Relaxed structures: TaVPt14

One point defect at a time was put into TaVPt14: Pt vacancy (site 1 of 5); V-on-Pt antisite (site 1 of 5). The perfect cell has 32 atoms. Its lattice was held, and the atoms relaxed.

TaVPt14 (P4/mmm), relaxed in SG4 (VASP):
{"group": "P4/mmm", "cell": {"a": 5.509, "c": 7.863}, "sites": [["Pt", "1b", 0, 0, 0.5], ["Pt", "1d", 0.5, 0.5, 0.5], ["Pt", "2e", 0, 0.5, 0.5], ["Pt", "2f", 0, 0.5, 0], ["Pt", "8r", 0.2519, 0.2519, 0.2415], ["Ta", "1a", 0, 0, 0], ["V", "1c", 0.5, 0.5, 0]]}

A neutral Pt vacancy (site 1 of 5) in TaVPt14 (P4/mmm), 32-atom cell, relaxed in r2SCAN (our DFT code):
{"group": "I4/mmm", "cell": {"a": 7.837, "c": 15.863}, "sites": [["Pt", "2a", 0, 0, 0], ["Pt", "4c", 0, 0.5, 0], ["Pt", "8f", 0.25, 0.25, 0.25], ["Pt", "8h", 0.249, 0.249, 0], ["Pt", "16n", 0, 0.247, 0.3732], ["Pt", "16n", 0, 0.2548, 0.1303], ["Ta", "4e", 0, 0, 0.2516], ["V", "4d", 0, 0.5, 0.25]]}

A neutral Pt vacancy (site 1 of 5) in TaVPt14 (P4/mmm), 32-atom cell, relaxed in PBEsol (our DFT code):
{"group": "I4/mmm", "cell": {"a": 7.799, "c": 15.755}, "sites": [["Pt", "2a", 0, 0, 0], ["Pt", "4c", 0, 0.5, 0], ["Pt", "8f", 0.25, 0.25, 0.25], ["Pt", "8h", 0.2498, 0.2498, 0], ["Pt", "16n", 0, 0.2474, 0.3734], ["Pt", "16n", 0, 0.2544, 0.1296], ["Ta", "4e", 0, 0, 0.2513], ["V", "4d", 0, 0.5, 0.25]]}

A neutral Pt vacancy (site 1 of 5) in TaVPt14 (P4/mmm), 32-atom cell, relaxed in SG4 (VASP):
{"group": "I4/mmm", "cell": {"a": 7.791, "c": 15.727}, "sites": [["Pt", "2a", 0, 0, 0], ["Pt", "4c", 0, 0.5, 0], ["Pt", "8f", 0.25, 0.25, 0.25], ["Pt", "8h", 0.2498, 0.2498, 0], ["Pt", "16n", 0, 0.2474, 0.3736], ["Pt", "16n", 0, 0.2544, 0.1293], ["Ta", "4e", 0, 0, 0.2512], ["V", "4d", 0, 0.5, 0.25]]}

A neutral V-on-Pt antisite (site 1 of 5) in TaVPt14 (P4/mmm), 32-atom cell, spin-polarized, relaxed in r2SCAN (our DFT code):
{"group": "I4/mmm", "cell": {"a": 7.837, "c": 15.863}, "sites": [["Pt", "2a", 0, 0, 0], ["Pt", "4c", 0, 0.5, 0], ["Pt", "8f", 0.25, 0.25, 0.25], ["Pt", "8h", 0.2467, 0.2467, 0.5], ["Pt", "16n", 0, 0.2466, 0.3729], ["Pt", "16n", 0, 0.2522, 0.1288], ["Ta", "4e", 0, 0, 0.2489], ["V", "2b", 0, 0, 0.5], ["V", "4d", 0, 0.5, 0.25]]}

A neutral V-on-Pt antisite (site 1 of 5) in TaVPt14 (P4/mmm), 32-atom cell, spin-polarized, relaxed in PBEsol (our DFT code):
{"group": "I4/mmm", "cell": {"a": 7.799, "c": 15.755}, "sites": [["Pt", "2a", 0, 0, 0], ["Pt", "4c", 0, 0.5, 0], ["Pt", "8f", 0.25, 0.25, 0.25], ["Pt", "8h", 0.2442, 0.2442, 0.5], ["Pt", "16n", 0, 0.2461, 0.3727], ["Pt", "16n", 0, 0.2541, 0.129], ["Ta", "4e", 0, 0, 0.2482], ["V", "2b", 0, 0, 0.5], ["V", "4d", 0, 0.5, 0.25]]}
